Relaxed structures: SrPd2SnAs

One point defect at a time was put into SrPd2SnAs: As vacancy; Sn vacancy. The perfect cell has 30 atoms. Its lattice was held, and the atoms relaxed.

SrPd2SnAs (P4/nmm), relaxed in r2SCAN:
{"group": "P4/nmm", "origin": 2, "cell": {"a": 4.697, "c": 9.935}, "sites": [["As", "2b", 0.25, 0.75, 0.5], ["Pd", "2a", 0.25, 0.75, 0], ["Pd", "2c", 0.25, 0.25, 0.3965], ["Sn", "2c", 0.25, 0.25, 0.1251], ["Sr", "2c", 0.25, 0.25, 0.734]]}

SrPd2SnAs (started in P4/nmm), relaxed in PBEsol (doubtful: it relaxed to a cell whose proportions differ from the given one's by over 8%):
{"group": "Cmme", "cell": {"a": 6.558, "b": 6.561, "c": 9.914}, "sites": [["As", "4b", 0.25, 0, 0.5], ["Pd", "4a", 0.25, 0, 0], ["Pd", "4g", 0, 0.25, 0.3955], ["Sn", "4g", 0, 0.25, 0.1277], ["Sr", "4g", 0, 0.25, 0.7352]]}

SrPd2SnAs (P4/nmm), relaxed in r2SCAN+rVV10:
{"group": "P4/nmm", "origin": 2, "cell": {"a": 4.675, "c": 9.887}, "sites": [["As", "2b", 0.25, 0.75, 0.5], ["Pd", "2a", 0.25, 0.75, 0], ["Pd", "2c", 0.25, 0.25, 0.3964], ["Sn", "2c", 0.25, 0.25, 0.1258], ["Sr", "2c", 0.25, 0.25, 0.7346]]}

A neutral As vacancy in SrPd2SnAs (P4/nmm), 30-atom cell, relaxed in r2SCAN:
{"group": "C222", "cell": {"a": 6.643, "b": 19.93, "c": 9.935}, "sites": [["As", "2c", 0, 0.5, 0.5], ["As", "4h", 0, 0.1619, 0.5], ["As", "4h", 0, 0.3307, 0.5], ["Pd", "2a", 0, 0, 0], ["Pd", "2b", 0, 0.5, 0], ["Pd", "4g", 0, 0.1664, 0], ["Pd", "4g", 0, 0.3356, 0], ["Pd", "4k", 0.25, 0.25, 0.6017], ["Pd", "8l", 0.2399, 0.4158, 0.395], ["Sn", "4k", 0.25, 0.25, 0.8761], ["Sn", "8l", 0.2477, 0.0824, 0.1273], ["Sr", "4k", 0.25, 0.25, 0.2643], ["Sr", "8l", 0.2496, 0.4169, 0.7316]]}

A neutral As vacancy in SrPd2SnAs (P4/nmm), 30-atom cell, relaxed in PBEsol (doubtful: it relaxed to a cell whose proportions differ from the given one's by over 8%):
{"group": "C222", "cell": {"a": 6.558, "b": 19.682, "c": 9.914}, "sites": [["As", "2c", 0, 0.5, 0.5], ["As", "4h", 0, 0.1636, 0.5], ["As", "4h", 0, 0.3317, 0.5], ["Pd", "2a", 0, 0, 0], ["Pd", "2b", 0, 0.5, 0], ["Pd", "4g", 0, 0.1645, 0], ["Pd", "4g", 0, 0.3372, 0], ["Pd", "4k", 0.25, 0.25, 0.6051], ["Pd", "8l", 0.2475, 0.4176, 0.3993], ["Sn", "4k", 0.25, 0.25, 0.8766], ["Sn", "8l", 0.2479, 0.0817, 0.1326], ["Sr", "4k", 0.25, 0.25, 0.2635], ["Sr", "8l", 0.2488, 0.4164, 0.7333]]}

A neutral As vacancy in SrPd2SnAs (P4/nmm), 30-atom cell, relaxed in r2SCAN+rVV10:
{"group": "C222", "cell": {"a": 6.612, "b": 19.835, "c": 9.887}, "sites": [["As", "2c", 0, 0.5, 0.5], ["As", "4h", 0, 0.1623, 0.5], ["As", "4h", 0, 0.3314, 0.5], ["Pd", "2a", 0, 0, 0], ["Pd", "2b", 0, 0.5, 0], ["Pd", "4g", 0, 0.166, 0], ["Pd", "4g", 0, 0.336, 0], ["Pd", "4k", 0.25, 0.25, 0.6023], ["Pd", "8l", 0.2439, 0.417, 0.3967], ["Sn", "4k", 0.25, 0.25, 0.876], ["Sn", "8l", 0.2475, 0.0822, 0.1289], ["Sr", "4k", 0.25, 0.25, 0.264], ["Sr", "8l", 0.2493, 0.4168, 0.7326]]}

A neutral Sn vacancy in SrPd2SnAs (P4/nmm), 30-atom cell, relaxed in r2SCAN:
{"group": "Cmm2", "cell": {"a": 6.643, "b": 19.93, "c": 9.935}, "sites": [["As", "4c", 0.25, 0.25, 0.4952], ["As", "8f", 0.2475, 0.4154, 0.4979], ["Pd", "2a", 0, 0, 0.4142], ["Pd", "2b", 0, 0.5, 0.6083], ["Pd", "4c", 0.25, 0.25, 0.0004], ["Pd", "4e", 0, 0.1671, 0.6059], ["Pd", "4e", 0, 0.3325, 0.3842], ["Pd", "8f", 0.2179, 0.0724, 0.009], ["Sn", "2b", 0, 0.5, 0.8845], ["Sn", "4e", 0, 0.1653, 0.8799], ["Sn", "4e", 0, 0.3426, 0.1072], ["Sr", "2a", 0, 0, 0.7372], ["Sr", "2b", 0, 0.5, 0.2667], ["Sr", "4e", 0, 0.1649, 0.2615], ["Sr", "4e", 0, 0.3343, 0.7317]]}

A neutral Sn vacancy in SrPd2SnAs (P4/nmm), 30-atom cell, relaxed in PBEsol (doubtful: it relaxed to a cell whose proportions differ from the given one's by over 8%):
{"group": "Cmm2", "cell": {"a": 6.558, "b": 19.682, "c": 9.914}, "sites": [["As", "4c", 0.25, 0.25, 0.4948], ["As", "8f", 0.2471, 0.4154, 0.498], ["Pd", "2a", 0, 0, 0.4089], ["Pd", "2b", 0, 0.5, 0.6108], ["Pd", "4c", 0.25, 0.25, 0.0004], ["Pd", "4e", 0, 0.1671, 0.6072], ["Pd", "4e", 0, 0.3328, 0.3822], ["Pd", "8f", 0.2153, 0.0715, 0.0111], ["Sn", "2b", 0, 0.5, 0.884], ["Sn", "4e", 0, 0.1649, 0.8782], ["Sn", "4e", 0, 0.343, 0.1078], ["Sr", "2a", 0, 0, 0.7373], ["Sr", "2b", 0, 0.5, 0.2651], ["Sr", "4e", 0, 0.1648, 0.2598], ["Sr", "4e", 0, 0.334, 0.7334]]}

A neutral Sn vacancy in SrPd2SnAs (P4/nmm), 30-atom cell, relaxed in r2SCAN+rVV10:
{"group": "Cmm2", "cell": {"a": 6.612, "b": 19.835, "c": 9.887}, "sites": [["As", "4c", 0.25, 0.25, 0.4956], ["As", "8f", 0.2476, 0.4155, 0.4972], ["Pd", "2a", 0, 0, 0.4104], ["Pd", "2b", 0, 0.5, 0.6087], ["Pd", "4c", 0.25, 0.25, 0.0004], ["Pd", "4e", 0, 0.1669, 0.6065], ["Pd", "4e", 0, 0.3324, 0.3837], ["Pd", "8f", 0.2167, 0.0719, 0.0105], ["Sn", "2b", 0, 0.5, 0.8846], ["Sn", "4e", 0, 0.165, 0.8797], ["Sn", "4e", 0, 0.3427, 0.1073], ["Sr", "2a", 0, 0, 0.7367], ["Sr", "2b", 0, 0.5, 0.2659], ["Sr", "4e", 0, 0.1651, 0.2609], ["Sr", "4e", 0, 0.3343, 0.7325]]}
